Crystal record: HfSn3Se8 (Pm-3m)

This crystal was derived from HfZr3O8 (P-42m; itself made from ZrO2 by substitution) by replacing O by Se, then replacing Zr by Sn.

How was it computed?
VASP relaxed the cell in r2SCAN, with PBE PAW potentials (Se, Sn_d, Hf_pv), a 450 eV cutoff, Gaussian smearing of 0.1 eV. A copy was also relaxed with PBEsol (VASP) and the machine-learned potential PET-OMAD-S.

Computing times, on virtual CPUs of a shared server
Method | k-points | One run
r2SCAN (VASP) | 5×5×5 | not given
r2SCAN (GPAW) | 5×5×5 | 4.7 min on 8 CPUs
PBEsol (VASP) | 5×5×5 | not given
LAK (VASP) | 5×5×5 | not given
PET-OMAD-S | n/a | under 1 s on 1 CPU
One run is the wall time to compute the 12-atom cell from scratch, at fixed geometry with those k-points, plus any analysis of its bands, orbitals and charges, which differs between methods.

A machine-learned potential finds that this structure, once disturbed, distorts and gains at least 185 meV per atom. The density of states is a broadened average over interpolated bands, and can be 20% or more from the value at the Fermi level itself.

Where are the atoms?
The crystal is cubic, Pm-3m (No. 221), with a = 6.745 Å. Its sites are Se 8g (0.262, 0.262, 0.262); Sn 3d (0, 0, 1/2); Hf 1b (1/2, 1/2, 1/2).

What is known of its stability?
At 0 K, PET-OMAD-S finds it unstable against strain.

What does the calculation predict?
Formation energy (eV/atom): r2SCAN gives −0.254, PBEsol gives −0.284, PET-OMAD-S gives −0.287
Volume per atom (Å³): r2SCAN gives 25.57, PBEsol gives 24.91, PET-OMAD-S gives 24.94
Density of states within 0.4 eV of E_F (states/eV per atom): r2SCAN gives 0.74, PBEsol gives 0.73

It has no band gap in r2SCAN, and the states at the Fermi level are mainly Se p.